Crystal record: K4SbNiO5 (Cm)

The starting structure is that of Cs4Sb2O5 (Cm), with the Sb on one of its sites replaced by Ni, and Cs replaced by K.

Method
VASP relaxed the atoms and the lattice in PBE+U, with PBE PAW potentials (O, K_sv, Ni_pv, Sb), a 520 eV cutoff, Gaussian smearing of 0.05 eV, U = 6.2 eV on Ni d and 4×4×3 k-points along the computed cell's own vectors. r2SCAN was run once at that geometry, with no U, from the same starting spins. The spins are collinear and spin–orbit coupling is left out, so no moment has an orbital part. An atom's moment is the part within a sphere round it, so the atoms' moments needn't add up to the cell's. In a test, such moments on V to Ni lay typically 0.2 to 0.4 μB from measured ordered moments. In a test, a search of spin orders like the one below ended with antiparallel spins for three in four known antiferromagnets, and with parallel ones for seven in eight ferromagnets.

Computing times, on virtual CPUs of a shared server
Method | k-points | Work | Runs | Total CPU time
PBE+U (VASP) | 4×4×3 | 1 cell of 11 atoms, relaxed | 16 | 8.1 h
r2SCAN (VASP) | 4×4×3 | 1 cell of 11 atoms, fixed geometry | 1 | 18 min
A total includes any relaxation, mostly from another method's geometry, and further runs for band edges, spin states, other properties or references, whose cells and meshes can differ.

A machine-learned potential finds that the relaxed structure, once disturbed, distorts and gains about 26 meV per atom or more. The PBE+U formation energy is against the pure elements, each relaxed by the same method but with no U on Ni. It includes the fitted corrections of Wang et al. (2021) that the Materials Project uses: −0.687 eV for each O and −2.541 eV for each Ni. In a test on known compounds, such values lay typically 0.05 eV per atom from measured enthalpies, and over 0.18 in one case of ten. It doesn't show whether the crystal is stable against other compounds.

Structure
The crystal is monoclinic (Cm). Its 11-atom cell in POSCAR format:
K4SbNiO5
1.0
5.167 -3.2651 -0.0275
5.167 3.2651 -0.0275
-1.2914 0 7.535
O K Ni Sb
5 4 1 1
Direct
0.7854 0.3286 0.7884
0.1283 0.6037 0.1963
0.6037 0.1283 0.1963
0.3286 0.7854 0.7884
0.5725 0.5725 0.4413
0.0056 0.0056 0.0184
0.9685 0.9685 0.5127
0.6772 0.6772 0.1489
0.3277 0.3277 0.8555
0.4124 0.4124 0.2838
0.647 0.647 0.6987

Spin moments in μB, in the same order of atoms:
PBE+U: 0.01 0.38 0.38 0.01 0.12 0.00 0.00 0.00 0.00 1.89 0.01
r2SCAN: 0.01 0.46 0.46 0.01 0.13 0.00 0.00 0.00 0.00 1.75 0.01

Results
Property | Method and value
Net spin moment of the 11-atom cell | PBE+U gives 3.00 μB, r2SCAN gives 3.00 μB
Formation energy | PBE+U gives −1.535 eV/atom
Volume | PBE+U gives 23.09 Å³ per atom

In PBE+U the state given has parallel spins, and a gap at the computed k-points. Its spins started with sizes of 3 μB on Ni. The crystal was first relaxed from a start with parallel spins, and two other patterns of signs were then tried at that geometry. The first state is the one given. The nearest other had antiparallel spins that cancel, and lay within 1 meV per atom of Ni of it, above or below. So small a difference leaves the true order open. The relaxation kept the symmetry of the atoms and their starting spins. Any distortions of under 0.02 Å were then averaged out.